Relaxed structures: Pt2AuZn7

Films of Pt2AuZn7 with (11-20) faces were cut to different thicknesses. Each has the bulk's composition, and bare surfaces. The in-plane lattice was held at the bulk's, and all atoms relaxed.

The (11-20) surface of Pt2AuZn7 (P3m1), 4.3 Å film, relaxed in r2SCAN:
20
Lattice="10.2316 0 0 0 7.4188 0 0 0 15.1344" pbc="T T F"
Zn 6.083 0.496 5.975
Zn 2.597 3.892 6.216
Au 3.713 1.429 6.314
Zn 4.011 6.22 6.256
Zn 5.088 3.794 6.379
Zn 7.759 3.843 6.473
Pt 0.081 3.849 6.569
Zn 1.396 1.855 7.338
Pt 6.462 5.849 7.286
Zn 9.022 5.867 7.276
Pt 6.462 2.139 7.848
Zn 1.396 5.564 7.797
Zn 9.022 2.158 7.858
Pt 0.081 0.14 8.566
Zn 7.759 0.134 8.661
Zn 5.088 0.085 8.756
Au 3.713 5.139 8.82
Zn 2.597 0.183 8.918
Zn 4.011 2.511 8.879
Zn 6.083 4.205 9.159

The (11-20) surface of Pt2AuZn7 (P3m1), 4.3 Å film, relaxed in PBEsol:
20
Lattice="10.1859 0 0 0 7.3856 0 0 0 15.1344" pbc="T T F"
Zn 6.083 0.479 5.96
Zn 2.579 3.868 6.22
Zn 3.977 6.216 6.277
Au 3.732 1.44 6.36
Zn 5.052 3.793 6.405
Zn 7.72 3.819 6.467
Pt 0.076 3.826 6.562
Zn 1.386 1.832 7.324
Pt 6.424 5.815 7.295
Zn 8.975 5.839 7.272
Pt 6.424 2.122 7.84
Zn 1.386 5.525 7.81
Zn 8.975 2.146 7.862
Pt 0.076 0.133 8.572
Zn 5.052 0.101 8.729
Zn 7.72 0.126 8.668
Au 3.732 5.133 8.774
Zn 2.579 0.176 8.914
Zn 3.977 2.524 8.857
Zn 6.083 4.172 9.175

The (11-20) surface of Pt2AuZn7 (P3m1), 6.4 Å film, relaxed in r2SCAN:
30
Lattice="10.2316 0 0 0 7.4188 0 0 0 17.2687" pbc="T T F"
Zn 5.166 3.729 6.166
Zn 4.022 6.165 6.218
Zn 6.317 1.174 6.342
Au 3.715 1.339 6.448
Zn 2.543 3.784 6.477
Pt 0.017 3.741 6.633
Pt 6.528 6.058 6.621
Zn 7.718 3.7 6.651
Zn 9.086 5.955 6.907
Zn 1.142 1.544 6.964
Pt 0.026 0.015 8.634
Zn 2.555 0.105 8.634
Pt 6.754 2.24 8.634
Zn 9.322 2.443 8.634
Zn 4.198 2.634 8.634
Zn 6.084 4.681 8.634
Zn 0.841 5.004 8.634
Au 3.428 5.128 8.634
Zn 5.177 7.331 8.634
Zn 7.741 7.324 8.634
Zn 1.142 1.544 10.305
Zn 9.086 5.955 10.362
Pt 0.017 3.741 10.635
Zn 7.718 3.7 10.618
Pt 6.528 6.058 10.648
Au 3.715 1.339 10.821
Zn 2.543 3.784 10.792
Zn 6.317 1.174 10.926
Zn 5.166 3.729 11.103
Zn 4.022 6.165 11.051

The (11-20) surface of Pt2AuZn7 (P3m1), 6.4 Å film, relaxed in PBEsol:
30
Lattice="10.1859 0 0 0 7.3856 0 0 0 17.2687" pbc="T T F"
Zn 5.117 3.742 6.183
Zn 4.012 6.227 6.237
Zn 6.268 1.131 6.341
Au 3.701 1.416 6.366
Zn 2.512 3.809 6.51
Pt 0.001 3.697 6.65
Pt 6.509 5.995 6.624
Zn 7.674 3.648 6.685
Zn 9.055 5.91 6.917
Zn 1.165 1.534 6.982
Zn 2.596 0.146 8.634
Pt 6.687 2.182 8.634
Zn 9.263 2.386 8.634
Zn 4.134 2.601 8.634
Zn 6.05 4.624 8.634
Zn 0.862 4.956 8.634
Au 3.444 5.131 8.634
Zn 5.171 7.284 8.634
Zn 7.722 7.264 8.634
Pt 0.057 7.376 8.634
Zn 1.165 1.534 10.287
Zn 9.055 5.91 10.352
Zn 7.674 3.648 10.584
Pt 0.001 3.697 10.619
Pt 6.509 5.995 10.644
Zn 2.512 3.809 10.759
Zn 6.268 1.131 10.927
Au 3.701 1.416 10.903
Zn 4.012 6.227 11.032
Zn 5.117 3.742 11.086

The (11-20) surface of Pt2AuZn7 (P3m1), 8.5 Å film, relaxed in r2SCAN:
40
Lattice="10.2316 0 0 0 7.4188 0 0 0 19.4031" pbc="T T F"
Zn 4.041 6.101 6.107
Zn 6.358 1.128 6.196
Zn 2.599 3.73 6.414
Zn 5.207 3.679 6.365
Au 3.712 1.277 6.462
Zn 7.791 3.756 6.635
Pt 6.537 6.046 6.637
Pt 0.079 3.799 6.68
Zn 9.088 6.005 6.887
Zn 1.14 1.56 6.956
Zn 5.117 7.386 8.383
Pt 6.725 2.277 8.465
Au 3.431 5.09 8.548
Pt 10.202 0.061 8.608
Zn 2.48 0.11 8.689
Zn 9.324 2.509 8.664
Zn 4.162 2.586 8.704
Zn 0.792 5.048 8.726
Zn 6.171 4.783 8.784
Zn 7.698 7.258 8.754
Zn 6.171 1.074 10.619
Zn 7.698 3.548 10.65
Zn 0.792 1.338 10.677
Zn 2.48 3.819 10.714
Zn 9.324 6.218 10.739
Zn 4.162 6.296 10.699
Pt 10.202 3.77 10.795
Au 3.431 1.38 10.856
Pt 6.725 5.986 10.939
Zn 5.117 3.677 11.02
Zn 1.14 5.27 12.447
Zn 9.088 2.296 12.516
Pt 0.079 0.089 12.723
Zn 7.791 0.046 12.768
Pt 6.537 2.337 12.766
Au 3.712 4.986 12.941
Zn 2.599 0.021 12.989
Zn 5.207 7.389 13.038
Zn 6.358 4.837 13.208
Zn 4.041 2.391 13.297

The (11-20) surface of Pt2AuZn7 (P3m1), 8.5 Å film, relaxed in PBEsol:
40
Lattice="10.1859 0 0 0 7.3856 0 0 0 19.4031" pbc="T T F"
Zn 4.03 6.113 6.081
Zn 6.316 1.094 6.17
Zn 2.584 3.721 6.412
Zn 5.179 3.663 6.414
Au 3.701 1.298 6.47
Zn 7.761 3.728 6.644
Pt 0.083 3.784 6.699
Pt 6.505 5.998 6.654
Zn 9.047 5.976 6.915
Zn 1.149 1.558 6.996
Pt 6.682 2.235 8.435
Zn 5.084 7.358 8.378
Au 3.441 5.091 8.499
Pt 10.15 0.064 8.632
Zn 2.476 0.132 8.737
Zn 9.269 2.492 8.663
Zn 4.125 2.577 8.726
Zn 0.815 5.039 8.726
Zn 6.147 4.744 8.8
Zn 7.65 7.19 8.777
Zn 6.147 1.052 10.603
Zn 7.65 3.497 10.626
Zn 0.815 1.346 10.677
Zn 2.476 3.825 10.666
Zn 9.269 6.185 10.74
Zn 4.125 6.27 10.677
Pt 10.15 3.756 10.771
Au 3.441 1.399 10.904
Zn 5.084 3.665 11.025
Pt 6.682 5.928 10.968
Zn 1.149 5.251 12.407
Zn 9.047 2.283 12.488
Pt 0.083 0.091 12.704
Pt 6.505 2.306 12.75
Zn 7.761 0.036 12.759
Au 3.701 4.99 12.933
Zn 2.584 0.028 12.991
Zn 5.179 7.356 12.989
Zn 6.316 4.787 13.233
Zn 4.03 2.421 13.322
